Computed properties of In4BAsP2Sb2 (Cm)

This crystal was modelled from Ga4BAs3Sb2 (Cm; itself made from GaAs by substitution) by replacing Ga by In, then replacing 66.7% of the As by P in an ordered pattern.

Method
The geometry is from r2SCAN (our DFT code, 500 eV cutoff) under symmetry constraints. Values from the hybrid HSE06 (our DFT code) and PBEsol (our DFT code) follow a separate relaxation.

Computing times, on virtual CPUs of a shared AMD EPYC server
Method | k-points | One run
r2SCAN (our DFT code) | 6×6×6 | 3.3 min on 1 CPU
PBEsol (our DFT code) | 6×6×6 | 2 min on 1 CPU
mBEEF (VASP) | 6×6×6 | not given
r2SCAN+rVV10 (our DFT code) | 6×6×6 | 1.7 min on 1 CPU
HSE06 (our DFT code) | 4×4×4 | 2.1 min on 2 CPUs
One run is the wall time to compute the 10-atom cell from scratch, at fixed geometry with those k-points, plus any analysis of its bands, orbitals and charges, which differs between methods. Semilocal runs correct the energies, forces and stresses of HSE06 (our DFT code) for a coarse k-mesh, and a single run's time leaves them out.

Spin-orbit coupling is left out of the properties listed below, though the crystal holds Sb. The formation energy's elemental references include orthorhombic P. The HSE06 k-mesh is coarse, which can put its gap about 0.1 eV off.

Structure
{"space_group": "Cm (No. 8)", "abc_angstrom": [13.927, 4.177, 10.239], "angles": [90, 118.42, 90], "sites": [["B", "2a", 0.6008, 0, 0.3716], ["In", "2a", 0.0025, 0, 0.0233], ["In", "2a", 0.1882, 0, 0.7839], ["In", "2a", 0.7922, 0, 0.1982], ["In", "2a", 0.4111, 0, 0.6187], ["P", "2a", 0.0016, 0, 0.7731], ["P", "2a", 0.6001, 0, 0.1795], ["As", "2a", 0.7922, 0, 0.9418], ["Sb", "2a", 0.1812, 0, 0.5024], ["Sb", "2a", 0.43, 0, 0.3574]]}

Stability
At 0 K, r2SCAN finds no imaginary vibration at the zone centre.

Properties
Property | r2SCAN | HSE06 | PBEsol
Band gap (eV) | 0.20 | 0.55 | 0.00
Formation energy (eV/atom) | −0.147 | −0.119 | −0.008
Volume per atom (Å³) | 26.19 | 26.03 | 25.75
Bulk modulus (GPa) | n/a | n/a | 61

The r2SCAN gap is so narrow that the bands may be crossed or inverted.